Relaxed structures: Ga2Al4As3Sb3

One point defect at a time was put into Ga2Al4As3Sb3: Ga-on-As antisite (next to 1 Al and 3 Ga); As vacancy (next to 4 Al). The perfect cell has 48 atoms. Its lattice was held, and the atoms relaxed.

Ga2Al4As3Sb3 (P3m1), relaxed in vdW-DF3-opt1 (Quantum ESPRESSO):
{"group": "P3m1", "cell": {"a": 4.19, "c": 20.537}, "sites": [["Al", "1a", 0, 0, 0.5169], ["Al", "1b", "1/3", "2/3", 0.1607], ["Al", "1b", "1/3", "2/3", 0.6727], ["Al", "1c", "2/3", "1/3", 0.3389], ["As", "1a", 0, 0, 0.6366], ["As", "1b", "1/3", "2/3", 0.7924], ["As", "1c", "2/3", "1/3", 0.9482], ["Ga", "1a", 0, 0, 0.9835], ["Ga", "1c", "2/3", "1/3", 0.8288], ["Sb", "1a", 0, 0, 0.1128], ["Sb", "1b", "1/3", "2/3", 0.2904], ["Sb", "1c", "2/3", "1/3", 0.4682]]}

Ga2Al4As3Sb3 (P3m1), relaxed in r2SCAN+D4 (our DFT code):
{"group": "P3m1", "cell": {"a": 4.177, "c": 20.475}, "sites": [["Al", "1a", 0, 0, 0.5162], ["Al", "1b", "1/3", "2/3", 0.3387], ["Al", "1c", "2/3", "1/3", 0.1613], ["Al", "1c", "2/3", "1/3", 0.6721], ["As", "1a", 0, 0, 0.6361], ["As", "1b", "1/3", "2/3", 0.9481], ["As", "1c", "2/3", "1/3", 0.7918], ["Ga", "1a", 0, 0, 0.9848], ["Ga", "1b", "1/3", "2/3", 0.8285], ["Sb", "1a", 0, 0, 0.1137], ["Sb", "1b", "1/3", "2/3", 0.468], ["Sb", "1c", "2/3", "1/3", 0.2907]]}

A neutral Ga-on-As antisite (next to 1 Al and 3 Ga) in Ga2Al4As3Sb3 (P3m1), 48-atom cell, spin-polarized, relaxed in r2SCAN (our DFT code):
{"group": "P3m1", "cell": {"a": 8.387, "c": 20.546}, "sites": [["Al", "1a", 0, 0, 0.3317], ["Al", "1a", 0, 0, 0.8387], ["Al", "1b", "1/3", "2/3", 0.6614], ["Al", "1c", "2/3", "1/3", 0.4834], ["Al", "3d", 0.0005, 0.5003, 0.8386], ["Al", "3d", 0.1668, 0.3335, 0.484], ["Al", "3d", 0.3333, 0.1667, 0.6612], ["Al", "3d", 0.5004, 0.0009, 0.3269], ["As", "1b", "1/3", "2/3", 0.0518], ["As", "1c", "2/3", "1/3", 0.3637], ["As", "3d", 0.1676, 0.3352, 0.3641], ["As", "3d", 0.3343, 0.1671, 0.0523], ["As", "3d", 0.5002, 0.0004, 0.2076], ["Ga", "1a", 0, 0, 0.2058], ["Ga", "1b", "1/3", "2/3", 0.1715], ["Ga", "1c", "2/3", "1/3", 0.0144], ["Ga", "3d", 0.1663, 0.3327, 0.0156], ["Ga", "3d", 0.3331, 0.1665, 0.1728], ["Sb", "1a", 0, 0, 0.7091], ["Sb", "1b", "1/3", "2/3", 0.5322], ["Sb", "1c", "2/3", "1/3", 0.8853], ["Sb", "3d", 0, 0.5, 0.709], ["Sb", "3d", 0.1666, 0.3332, 0.8863], ["Sb", "3d", 0.3336, 0.1668, 0.5319]]}

A neutral Ga-on-As antisite (next to 1 Al and 3 Ga) in Ga2Al4As3Sb3 (P3m1), 48-atom cell, spin-polarized, relaxed in PBEsol (VASP):
{"group": "P3m1", "cell": {"a": 8.379, "c": 20.539}, "sites": [["Al", "1a", 0, 0, 0.3301], ["Al", "1a", 0, 0, 0.839], ["Al", "1b", "1/3", "2/3", 0.6612], ["Al", "1c", "2/3", "1/3", 0.4824], ["Al", "3d", 0.0004, 0.5002, 0.839], ["Al", "3d", 0.1669, 0.3337, 0.4831], ["Al", "3d", 0.3334, 0.1667, 0.6608], ["Al", "3d", 0.5003, 0.0005, 0.3263], ["As", "1b", "1/3", "2/3", 0.0519], ["As", "1c", "2/3", "1/3", 0.3628], ["As", "3d", 0.1676, 0.3352, 0.3633], ["As", "3d", 0.3343, 0.1671, 0.0528], ["As", "3d", 0.5005, 0.0009, 0.2068], ["Ga", "1a", 0, 0, 0.2058], ["Ga", "1b", "1/3", "2/3", 0.1716], ["Ga", "1c", "2/3", "1/3", 0.0158], ["Ga", "3d", 0.1662, 0.3324, 0.0168], ["Ga", "3d", 0.3308, 0.1654, 0.1734], ["Sb", "1a", 0, 0, 0.7093], ["Sb", "1b", "1/3", "2/3", 0.5322], ["Sb", "1c", "2/3", "1/3", 0.8865], ["Sb", "3d", 0.1666, 0.3332, 0.8873], ["Sb", "3d", 0.3336, 0.1668, 0.5315], ["Sb", "3d", 0.5001, 0.0001, 0.7094]]}

A neutral Ga-on-As antisite (next to 1 Al and 3 Ga) in Ga2Al4As3Sb3 (P3m1), 48-atom cell, spin-polarized, relaxed in r2SCAN+D4 (our DFT code):
{"group": "P3m1", "cell": {"a": 8.355, "c": 20.475}, "sites": [["Al", "1a", 0, 0, 0.3312], ["Al", "1a", 0, 0, 0.8388], ["Al", "1b", "1/3", "2/3", 0.6613], ["Al", "1c", "2/3", "1/3", 0.4831], ["Al", "3d", 0.0005, 0.5003, 0.8387], ["Al", "3d", 0.1667, 0.3335, 0.4836], ["Al", "3d", 0.3333, 0.1666, 0.6611], ["Al", "3d", 0.5004, 0.0008, 0.3267], ["As", "1b", "1/3", "2/3", 0.0519], ["As", "1c", "2/3", "1/3", 0.3635], ["As", "3d", 0.1676, 0.3351, 0.3638], ["As", "3d", 0.3343, 0.1671, 0.0525], ["As", "3d", 0.5003, 0.0007, 0.2074], ["Ga", "1a", 0, 0, 0.2055], ["Ga", "1b", "1/3", "2/3", 0.1716], ["Ga", "1c", "2/3", "1/3", 0.0148], ["Ga", "3d", 0.1663, 0.3326, 0.016], ["Ga", "3d", 0.3323, 0.1661, 0.1731], ["Sb", "1a", 0, 0, 0.7092], ["Sb", "1b", "1/3", "2/3", 0.5321], ["Sb", "1c", "2/3", "1/3", 0.8857], ["Sb", "3d", 0, 0.5, 0.7092], ["Sb", "3d", 0.1666, 0.3332, 0.8866], ["Sb", "3d", 0.3336, 0.1668, 0.5318]]}

A neutral As vacancy (next to 4 Al) in Ga2Al4As3Sb3 (P3m1), 48-atom cell, relaxed in r2SCAN (our DFT code):
{"group": "P3m1", "cell": {"a": 8.387, "c": 20.546}, "sites": [["Al", "1a", 0, 0, 0.4345], ["Al", "1b", "1/3", "2/3", 0.3304], ["Al", "1b", "1/3", "2/3", 0.8332], ["Al", "1c", "2/3", "1/3", 0.6609], ["Al", "3d", 0.0056, 0.5028, 0.4861], ["Al", "3d", 0.1625, 0.3251, 0.6543], ["Al", "3d", 0.329, 0.1645, 0.338], ["Al", "3d", 0.3328, 0.1664, 0.8387], ["As", "1b", "1/3", "2/3", 0.2107], ["As", "1c", "2/3", "1/3", 0.0562], ["As", "3d", 0.0023, 0.5011, 0.3669], ["As", "3d", 0.1663, 0.3326, 0.0547], ["As", "3d", 0.3275, 0.1637, 0.2162], ["Ga", "1a", 0, 0, 0.017], ["Ga", "1c", "2/3", "1/3", 0.1794], ["Ga", "3d", 0.0003, 0.5001, 0.0171], ["Ga", "3d", 0.1661, 0.3322, 0.1753], ["Sb", "1a", 0, 0, 0.8874], ["Sb", "1b", "1/3", "2/3", 0.6995], ["Sb", "1c", "2/3", "1/3", 0.532], ["Sb", "3d", 0.0026, 0.5013, 0.8859], ["Sb", "3d", 0.1528, 0.3057, 0.5234], ["Sb", "3d", 0.3315, 0.1657, 0.7084]]}

A neutral As vacancy (next to 4 Al) in Ga2Al4As3Sb3 (P3m1), 48-atom cell, relaxed in PBEsol (VASP):
{"group": "P3m1", "cell": {"a": 8.379, "c": 20.539}, "sites": [["Al", "1a", 0, 0, 0.4289], ["Al", "1b", "1/3", "2/3", 0.3311], ["Al", "1b", "1/3", "2/3", 0.8317], ["Al", "1c", "2/3", "1/3", 0.6604], ["Al", "3d", 0.0074, 0.5037, 0.4863], ["Al", "3d", 0.1617, 0.3234, 0.6531], ["Al", "3d", 0.3241, 0.1621, 0.3392], ["Al", "3d", 0.333, 0.1665, 0.8387], ["As", "1b", "1/3", "2/3", 0.211], ["As", "1c", "2/3", "1/3", 0.0569], ["As", "3d", 0.0016, 0.5008, 0.3669], ["As", "3d", 0.1663, 0.3326, 0.0552], ["As", "3d", 0.3272, 0.1636, 0.2169], ["Ga", "1a", 0, 0, 0.0177], ["Ga", "1c", "2/3", "1/3", 0.1807], ["Ga", "3d", 0.0002, 0.5001, 0.0177], ["Ga", "3d", 0.166, 0.332, 0.176], ["Sb", "1a", 0, 0, 0.8881], ["Sb", "1b", "1/3", "2/3", 0.6975], ["Sb", "1c", "2/3", "1/3", 0.5316], ["Sb", "3d", 0.0037, 0.5019, 0.8864], ["Sb", "3d", 0.1495, 0.299, 0.5221], ["Sb", "3d", 0.3313, 0.1657, 0.7085]]}

A neutral As vacancy (next to 4 Al) in Ga2Al4As3Sb3 (P3m1), 48-atom cell, relaxed in vdW-DF3-opt1 (Quantum ESPRESSO):
{"group": "P3m1", "cell": {"a": 8.38, "c": 20.537}, "sites": [["Al", "1a", 0, 0, 0.4307], ["Al", "1b", "1/3", "2/3", 0.3306], ["Al", "1b", "1/3", "2/3", 0.8324], ["Al", "1c", "2/3", "1/3", 0.6607], ["Al", "3d", 0.0067, 0.5034, 0.4863], ["Al", "3d", 0.1619, 0.3239, 0.6538], ["Al", "3d", 0.3261, 0.1631, 0.3383], ["Al", "3d", 0.333, 0.1665, 0.839], ["As", "1b", "1/3", "2/3", 0.2106], ["As", "1c", "2/3", "1/3", 0.0566], ["As", "3d", 0.002, 0.501, 0.3668], ["As", "3d", 0.1663, 0.3326, 0.055], ["As", "3d", 0.3271, 0.1635, 0.2162], ["Ga", "1a", 0, 0, 0.0175], ["Ga", "1c", "2/3", "1/3", 0.18], ["Ga", "3d", 0.0003, 0.5002, 0.0175], ["Ga", "3d", 0.1661, 0.3322, 0.1755], ["Sb", "1a", 0, 0, 0.8881], ["Sb", "1b", "1/3", "2/3", 0.6983], ["Sb", "1c", "2/3", "1/3", 0.5318], ["Sb", "3d", 0.0034, 0.5017, 0.8864], ["Sb", "3d", 0.1508, 0.3016, 0.5227], ["Sb", "3d", 0.3315, 0.1657, 0.7088]]}

A neutral As vacancy (next to 4 Al) in Ga2Al4As3Sb3 (P3m1), 48-atom cell, relaxed in r2SCAN+D4 (our DFT code):
{"group": "P3m1", "cell": {"a": 8.355, "c": 20.475}, "sites": [["Al", "1a", 0, 0, 0.4337], ["Al", "1b", "1/3", "2/3", 0.3304], ["Al", "1b", "1/3", "2/3", 0.8329], ["Al", "1c", "2/3", "1/3", 0.6608], ["Al", "3d", 0.0059, 0.5029, 0.4861], ["Al", "3d", 0.1623, 0.3246, 0.6541], ["Al", "3d", 0.328, 0.164, 0.338], ["Al", "3d", 0.3329, 0.1664, 0.8388], ["As", "1b", "1/3", "2/3", 0.2107], ["As", "1c", "2/3", "1/3", 0.0563], ["As", "3d", 0.0021, 0.501, 0.3669], ["As", "3d", 0.1663, 0.3326, 0.0548], ["As", "3d", 0.3274, 0.1637, 0.2162], ["Ga", "1a", 0, 0, 0.0172], ["Ga", "1c", "2/3", "1/3", 0.1795], ["Ga", "3d", 0.0003, 0.5001, 0.0172], ["Ga", "3d", 0.1661, 0.3322, 0.1754], ["Sb", "1a", 0, 0, 0.8876], ["Sb", "1b", "1/3", "2/3", 0.6992], ["Sb", "1c", "2/3", "1/3", 0.5321], ["Sb", "3d", 0.0029, 0.5014, 0.8861], ["Sb", "3d", 0.1523, 0.3045, 0.5232], ["Sb", "3d", 0.3315, 0.1657, 0.7086]]}
